Computed properties of CaBi2SnO6 (R-3)

CaBi2SnO6 was derived from CaLa2SnO6 (R-3) by replacing La by Bi.

Method
PBE: plane-wave DFT (VASP), gave the structure
HSE06@PBE: hybrid DFT (GPAW), at the PBE geometry
SevenNet-l3i5: machine-learned potential, relaxed for itself

Computing times, on virtual CPUs of a shared server
Method | k-points | One run
PBE (VASP) | 5×5×5 | not given
r2SCAN (GPAW) | 5×5×5 | 3.3 min on 8 CPUs
HSE06@PBE (GPAW) | 3×3×3 | 2.4 min on 4 CPUs
HSE06 (VASP) | 3×3×3 | not given
SevenNet-l3i5 | n/a | under 1 s on 1 CPU
One run is the wall time to compute the 10-atom cell from scratch, at fixed geometry with those k-points, plus any analysis of its bands, orbitals and charges, which differs between methods.

The HSE06@PBE k-mesh misses a band edge, which was reached by a step of 0.48 eV along the PBE bands. Spin-orbit coupling is left out of the properties listed below, though the crystal holds Bi.

Structure
The crystal is trigonal (R-3). Its primitive cell in POSCAR format:
CaBi2SnO6
1.0
3.0488 1.7602 4.8516
-3.0488 1.7602 4.8516
0 -3.5205 4.8516
O Ca Sn Bi
6 1 1 2
Direct
0.8148 0.3337 0.1359
0.1359 0.8148 0.3337
0.3337 0.1359 0.8148
0.1852 0.6663 0.8641
0.6663 0.8641 0.1852
0.8641 0.1852 0.6663
0.5 0.5 0.5
0 0 0
0.7881 0.7881 0.7881
0.2119 0.2119 0.2119

Ca has 6 O at 2.37 Å; Sn has 6 O at 2.11 Å; Bi has 6 O at 2.34 to 2.49 Å.

Stability
At 0 K, PBE finds no imaginary vibration at the zone centre.

Properties
Property | PBE | HSE06@PBE | SevenNet-l3i5
Band gap (eV) | 2.74 | 3.99 | n/a
Formation energy (eV/atom) | −1.715 | n/a | −1.718
Volume per atom (Å³) | 15.62 | n/a | 15.58
Bulk modulus (GPa) | 70 | n/a | 73
Harmonic-mean electron mass (m_e) | 0.575 | n/a | n/a
Shear modulus (GPa) | 44 | n/a | 41

In PBE the gap is direct; the valence edge is mainly O p.